Relaxed structures: CdZnSSe

Films of CdZnSSe with (100) faces were cut to different thicknesses. Each has the bulk's composition, and bare surfaces. Indices refer to the conventional cell of the ordered crystal (Pmn21). The in-plane lattice was held at the bulk's, and all atoms relaxed.

CdZnSSe (Pmn21), relaxed in HSE06:
{"group": "Pmn2_1", "cell": {"a": 4.094, "b": 7.087, "c": 6.69}, "sites": [["Cd", "2a", 0, 0.0834, 0.0085], ["S", "2a", 0, 0.096, 0.3886], ["Se", "2a", 0, 0.4313, 0.8628], ["Zn", "2a", 0, 0.4114, 0.4918]]}

CdZnSSe (Pmn21), relaxed in r2SCAN+D4:
{"group": "Pmn2_1", "cell": {"a": 4.057, "b": 7.039, "c": 6.643}, "sites": [["Cd", "2a", 0, 0.0848, 0.0087], ["S", "2a", 0, 0.0975, 0.3896], ["Se", "2a", 0, 0.4328, 0.8616], ["Zn", "2a", 0, 0.4119, 0.4919]]}

The (100) surface of CdZnSSe (Pmn21), 4.0 Å film, relaxed in HSE06:
8
Lattice="7.0867 0 0 0 6.6909 0 0 0 15.0212" pbc="T T F"
Se 3.061 5.634 6.324
S 0.699 2.496 6.354
Cd 0.944 0.169 7.144
Zn 2.609 3.422 7.144
Zn 4.478 0.076 7.877
Cd 6.142 3.515 7.877
Se 4.026 2.288 8.697
S 6.388 5.841 8.667

The (100) surface of CdZnSSe (Pmn21), 4.0 Å film, relaxed in PBEsol:
8
Lattice="7.0061 0 0 0 6.6186 0 0 0 15.0212" pbc="T T F"
S 0.705 2.468 6.335
Se 3.017 5.572 6.32
Cd 0.922 0.17 7.171
Zn 2.588 3.384 7.16
Cd 6.084 3.479 7.85
Zn 4.419 0.074 7.862
Se 3.989 2.262 8.702
S 6.301 5.778 8.686

The (100) surface of CdZnSSe (Pmn21), 4.0 Å film, relaxed in r2SCAN:
8
Lattice="7.0654 0 0 0 6.6664 0 0 0 15.0212" pbc="T T F"
S 0.702 2.494 6.338
Se 3.061 5.605 6.333
Zn 2.598 3.406 7.146
Cd 0.947 0.173 7.159
Zn 4.468 0.073 7.875
Cd 6.119 3.507 7.862
Se 4.005 2.272 8.688
S 6.364 5.827 8.684

The (100) surface of CdZnSSe (Pmn21), 4.0 Å film, relaxed in r2SCAN+D4:
8
Lattice="7.0389 0 0 0 6.6426 0 0 0 15.0212" pbc="T T F"
S 0.688 2.487 6.327
Se 3.064 5.585 6.322
Zn 2.584 3.393 7.141
Cd 0.949 0.171 7.153
Zn 4.455 0.072 7.88
Cd 6.09 3.492 7.868
Se 3.975 2.264 8.699
S 6.351 5.808 8.694

The (100) surface of CdZnSSe (Pmn21), 6.1 Å film, relaxed in HSE06:
12
Lattice="7.0867 0 0 0 6.6909 0 0 0 17.0424" pbc="T T F"
S 0.559 2.584 6.351
Se 3.188 5.702 6.368
Cd 0.949 0.199 6.796
Zn 2.558 3.469 6.894
Se 3.998 2.322 8.521
Cd 6.501 3.293 8.521
S 6.457 5.882 8.521
Zn 4.141 6.447 8.521
Zn 2.558 3.469 10.148
Cd 0.949 0.199 10.246
S 0.559 2.584 10.692
Se 3.188 5.702 10.674

The (100) surface of CdZnSSe (Pmn21), 6.1 Å film, relaxed in PBEsol:
12
Lattice="7.0061 0 0 0 6.6186 0 0 0 17.0424" pbc="T T F"
S 0.542 2.563 6.352
Se 3.166 5.633 6.38
Cd 0.957 0.206 6.849
Zn 2.512 3.435 6.944
Se 3.962 2.283 8.521
Cd 6.443 3.256 8.521
S 6.364 5.816 8.521
Zn 4.076 6.373 8.521
Zn 2.512 3.435 10.098
Cd 0.957 0.206 10.194
S 0.542 2.563 10.69
Se 3.166 5.633 10.662

The (100) surface of CdZnSSe (Pmn21), 6.1 Å film, relaxed in r2SCAN:
12
Lattice="7.0654 0 0 0 6.6664 0 0 0 17.0424" pbc="T T F"
S 0.558 2.586 6.346
Se 3.19 5.669 6.379
Cd 0.96 0.203 6.815
Zn 2.539 3.459 6.923
Se 3.979 2.3 8.521
Cd 6.479 3.28 8.521
S 6.423 5.866 8.521
Zn 4.123 6.419 8.521
Zn 2.539 3.459 10.12
Cd 0.96 0.203 10.227
S 0.558 2.586 10.697
Se 3.19 5.669 10.664

The (100) surface of CdZnSSe (Pmn21), 6.1 Å film, relaxed in r2SCAN+D4:
12
Lattice="7.0389 0 0 0 6.6426 0 0 0 17.0424" pbc="T T F"
S 0.545 2.58 6.342
Se 3.19 5.65 6.376
Cd 0.959 0.202 6.812
Zn 2.527 3.447 6.92
Se 3.958 2.29 8.521
Cd 6.452 3.265 8.521
S 6.405 5.845 8.521
Zn 4.11 6.394 8.521
Zn 2.527 3.447 10.123
Cd 0.959 0.202 10.23
S 0.545 2.58 10.701
Se 3.19 5.65 10.667

The (100) surface of CdZnSSe (Pmn21), 8.1 Å film, relaxed in HSE06:
16
Lattice="7.0867 0 0 0 6.6909 0 0 0 19.0636" pbc="T T F"
S 0.632 2.586 6.3
Se 3.176 5.716 6.336
Cd 0.978 0.228 6.908
Zn 2.584 3.5 6.97
Cd 6.497 3.334 8.359
Zn 4.181 6.523 8.403
S 6.451 5.895 8.545
Se 4.025 2.349 8.559
S 0.636 2.549 10.519
Se 3.061 5.695 10.504
Zn 2.905 3.178 10.661
Cd 0.589 6.679 10.705
Zn 4.503 0.154 12.094
Cd 6.109 3.574 12.156
Se 3.911 2.371 12.728
S 6.455 5.932 12.764

The (100) surface of CdZnSSe (Pmn21), 8.1 Å film, relaxed in PBEsol:
16
Lattice="7.0061 0 0 0 6.6186 0 0 0 19.0636" pbc="T T F"
S 0.616 2.562 6.31
Se 3.147 5.652 6.365
Cd 0.982 0.239 6.979
Zn 2.535 3.467 7.021
Cd 6.434 3.295 8.371
Zn 4.118 6.448 8.425
Se 3.982 2.315 8.568
S 6.361 5.828 8.564
S 0.645 2.519 10.499
Se 3.024 5.624 10.495
Zn 2.888 3.139 10.639
Cd 0.573 6.605 10.692
Zn 4.471 0.158 12.042
Cd 6.024 3.548 12.085
Se 3.859 2.342 12.699
S 6.39 5.871 12.753

The (100) surface of CdZnSSe (Pmn21), 8.1 Å film, relaxed in r2SCAN:
16
Lattice="7.0654 0 0 0 6.6664 0 0 0 19.0636" pbc="T T F"
S 0.634 2.585 6.291
Se 3.177 5.686 6.359
Cd 0.988 0.236 6.941
Zn 2.564 3.489 6.995
Cd 6.475 3.321 8.354
Zn 4.163 6.495 8.418
Se 4.007 2.331 8.558
S 6.419 5.878 8.558
S 0.646 2.545 10.505
Se 3.059 5.664 10.506
Zn 2.902 3.162 10.645
Cd 0.59 6.655 10.71
Zn 4.502 0.156 12.068
Cd 6.077 3.57 12.122
Se 3.889 2.352 12.704
S 6.431 5.918 12.772

The (100) surface of CdZnSSe (Pmn21), 8.1 Å film, relaxed in r2SCAN+D4:
16
Lattice="7.0389 0 0 0 6.6426 0 0 0 19.0636" pbc="T T F"
S 0.624 2.578 6.289
Se 3.176 5.667 6.358
Cd 0.989 0.235 6.946
Zn 2.552 3.477 6.997
Cd 6.447 3.307 8.354
Zn 4.15 6.471 8.42
Se 3.987 2.321 8.562
S 6.4 5.857 8.564
S 0.639 2.536 10.5
Se 3.052 5.642 10.502
Zn 2.889 3.15 10.644
Cd 0.592 6.629 10.709
Zn 4.487 0.156 12.067
Cd 6.05 3.557 12.118
Se 3.863 2.346 12.706
S 6.415 5.9 12.774
